Relaxed structures: CO2

The crystal structure of CO2 was changed from P41212 to P3221, P3121, P6222 or rutile. The composition was held, and the atoms and the lattice relaxed within each structure's symmetry.

CO2 (P3221), relaxed in PBE (ABINIT):
{"group": "P3_221", "cell": {"a": 4.066, "c": 4.615}, "sites": [["C", "3a", 0, 0.465, "1/3"], ["O", "6c", 0.1087, 0.7156, 0.5695]]}

CO2 (P3121), relaxed in PBE (ABINIT):
{"group": "P3_121", "cell": {"a": 4.066, "c": 4.615}, "sites": [["C", "3a", 0, 0.465, "2/3"], ["O", "6c", 0.1087, 0.7156, 0.4305]]}

CO2 (P42/mnm), unstable to distortion according to a learned potential, relaxed in PBE (ABINIT):
{"group": "P4_2/mnm", "cell": {"a": 5.402, "c": 2.147}, "sites": [["C", "2a", 0, 0, 0], ["O", "4f", 0.1312, 0.8688, 0.5]]}
